Tetragonal Ta2MoC3 from first principles

The starting structure is that of TaC (Fm-3m), with 1/3 of the Ta replaced by Mo in one ordered arrangement.

Method
Structure relaxed by PBE in the program VASP. Relaxed separately: the machine-learned potential PET-OMat-S.

Computing times, on virtual CPUs of a shared server
Method | k-points | One run
PBE (VASP) | 11×11×11 | 1.9 min on 1 CPU
PET-OMat-S | n/a | under 1 s on 1 CPU
One run is the wall time to compute the 6-atom cell from scratch, at fixed geometry with those k-points, plus any analysis of its bands, orbitals and charges, which differs between methods.

A machine-learned potential finds that this structure, once disturbed, distorts and gains at least 8 meV per atom. The density of states is a broadened average over interpolated bands, and can be 20% or more from the value at the Fermi level itself. The formation energy's elemental references include diamond-cubic C. The k-mesh alone can make changes of about 3% in the density of states, so its trend here is hardly resolved.

Properties
Property | PBE | PET-OMat-S
Formation energy (eV/atom) | −0.400 | −0.387
Volume per atom (Å³) | 11.00 | 10.97
Bulk modulus (GPa) | n/a | 306
Density of states at E_F (states/eV per atom) | 0.38 | n/a

It has no band gap in PBE, and the states at the Fermi level are mainly Mo d and Ta d.

Stability
At 0 K, PET-OMat-S finds it unstable, with imaginary vibration in a supercell of 24 atoms (down to 174i cm⁻¹).

Structure
{"space_group": "I4/mmm (No. 139)", "abc_angstrom": [3.14, 3.14, 13.385], "angles": [90, 90, 90], "sites": [["C", "2a", 0, 0, 0], ["C", "4e", 0, 0, 0.3319], ["Mo", "2b", 0, 0, 0.5], ["Ta", "4e", 0, 0, 0.1618]]}